Relaxed structures: PuNTe

Biaxial strain was applied to PuNTe in the (001) plane. Positive strain is tensile. The atoms and the rest of the lattice relaxed, so that the only stress is the imposed one.

PuNTe (P4/nmm), spin-polarized, relaxed in PBEsol (VASP):
{"group": "P4/nmm", "origin": 2, "cell": {"a": 3.858, "c": 7.376}, "sites": [["N", "2a", 0.25, 0.75, 0], ["Pu", "2c", 0.25, 0.25, 0.1492], ["Te", "2c", 0.25, 0.25, 0.6316]]}

PuNTe (P4/nmm), +1% biaxial strain in the (001) plane, spin-polarized, relaxed in PBEsol (VASP):
{"group": "P4/nmm", "origin": 2, "cell": {"a": 3.896, "c": 7.289}, "sites": [["N", "2a", 0.25, 0.75, 0], ["Pu", "2c", 0.25, 0.25, 0.149], ["Te", "2c", 0.25, 0.25, 0.631]]}

PuNTe (P4/nmm), +2% biaxial strain in the (001) plane, spin-polarized, relaxed in PBEsol (VASP):
{"group": "P4/nmm", "origin": 2, "cell": {"a": 3.934, "c": 7.206}, "sites": [["N", "2a", 0.25, 0.75, 0], ["Pu", "2c", 0.25, 0.25, 0.1485], ["Te", "2c", 0.25, 0.25, 0.6304]]}

PuNTe (P4/nmm), +3% biaxial strain in the (001) plane, spin-polarized, relaxed in PBEsol (VASP):
{"group": "P4/nmm", "origin": 2, "cell": {"a": 3.973, "c": 7.128}, "sites": [["N", "2a", 0.25, 0.75, 0], ["Pu", "2c", 0.25, 0.25, 0.1478], ["Te", "2c", 0.25, 0.25, 0.6296]]}

PuNTe (P4/nmm), +3% biaxial strain in the (001) plane, other dimensions held, spin-polarized, relaxed in PBEsol (VASP):
{"group": "P4/nmm", "origin": 2, "cell": {"a": 3.973, "c": 7.379}, "sites": [["N", "2a", 0.25, 0.75, 0], ["Pu", "2c", 0.25, 0.25, 0.1438], ["Te", "2c", 0.25, 0.25, 0.6348]]}
